Relaxed structures: GaAl2N3

In GaAl2N3, one N atom in 24 (site 5 of 6) was replaced by C, O or S. All runs used one cell of 48 atoms, in which the atoms and the lattice relaxed.

GaAl2N3 (P3m1), relaxed in PBE (VASP):
{"group": "P3m1", "cell": {"a": 3.158, "c": 15.293}, "sites": [["Al", "1b", "1/3", "2/3", 0.0016], ["Al", "1b", "1/3", "2/3", 0.3286], ["Al", "1c", "2/3", "1/3", 0.165], ["Al", "1c", "2/3", "1/3", 0.8383], ["Ga", "1b", "1/3", "2/3", 0.6695], ["Ga", "1c", "2/3", "1/3", 0.4965], ["N", "1b", "1/3", "2/3", 0.2036], ["N", "1b", "1/3", "2/3", 0.5399], ["N", "1b", "1/3", "2/3", 0.8768], ["N", "1c", "2/3", "1/3", 0.0402], ["N", "1c", "2/3", "1/3", 0.3665], ["N", "1c", "2/3", "1/3", 0.7134]]}

O substituting for N (site 5 of 6) in GaAl2N3 (P3m1), 1 in 24, relaxed in PBE (VASP):
{"group": "P3m1", "cell": {"a": 6.332, "c": 15.351}, "sites": [["Al", "1a", 0, 0, 0.1627], ["Al", "1a", 0, 0, 0.8289], ["Al", "1b", "1/3", "2/3", 0.6708], ["Al", "1b", "1/3", "2/3", 0.9993], ["Al", "3d", 0.0003, 0.5002, 0.1628], ["Al", "3d", 0.0012, 0.5006, 0.8339], ["Al", "3d", 0.3346, 0.1673, 0.6708], ["Al", "3d", 0.3418, 0.1709, 0.9991], ["Ga", "1a", 0, 0, 0.5037], ["Ga", "1b", "1/3", "2/3", 0.3312], ["Ga", "3d", 0.0003, 0.5001, 0.5035], ["Ga", "3d", 0.3334, 0.1667, 0.3313], ["N", "1a", 0, 0, 0.2861], ["N", "1a", 0, 0, 0.6355], ["N", "1b", "1/3", "2/3", 0.123], ["N", "1b", "1/3", "2/3", 0.4605], ["N", "1b", "1/3", "2/3", 0.7966], ["N", "3d", 0, 0.5, 0.6346], ["N", "3d", 0.0008, 0.5004, 0.9592], ["N", "3d", 0.3324, 0.1662, 0.122], ["N", "3d", 0.3332, 0.1666, 0.4606], ["N", "3d", 0.3335, 0.1668, 0.7973], ["N", "3d", 0.5001, 0.0003, 0.2864], ["O", "1a", 0, 0, 0.9576]]}

S substituting for N (site 5 of 6) in GaAl2N3 (P3m1), 1 in 24, spin-polarized, relaxed in PBE (VASP):
{"group": "P3m1", "cell": {"a": 6.369, "c": 15.489}, "sites": [["Al", "1a", 0, 0, 0.1649], ["Al", "1a", 0, 0, 0.8133], ["Al", "1b", "1/3", "2/3", 0.6688], ["Al", "1b", "1/3", "2/3", 0.998], ["Al", "3d", 0.0015, 0.5008, 0.1667], ["Al", "3d", 0.0016, 0.5008, 0.8326], ["Al", "3d", 0.338, 0.169, 0.6673], ["Al", "3d", 0.3888, 0.1944, 0.0077], ["Ga", "1a", 0, 0, 0.5031], ["Ga", "1b", "1/3", "2/3", 0.333], ["Ga", "3d", 0.0003, 0.5002, 0.5022], ["Ga", "3d", 0.3325, 0.1662, 0.3321], ["N", "1a", 0, 0, 0.289], ["N", "1a", 0, 0, 0.6337], ["N", "1b", "1/3", "2/3", 0.1243], ["N", "1b", "1/3", "2/3", 0.4604], ["N", "1b", "1/3", "2/3", 0.7926], ["N", "3d", 0.0009, 0.5004, 0.6305], ["N", "3d", 0.001, 0.5005, 0.2898], ["N", "3d", 0.0079, 0.5039, 0.9563], ["N", "3d", 0.3328, 0.1664, 0.4605], ["N", "3d", 0.334, 0.167, 0.1296], ["N", "3d", 0.3383, 0.1691, 0.7909], ["S", "1a", 0, 0, 0.9602]]}
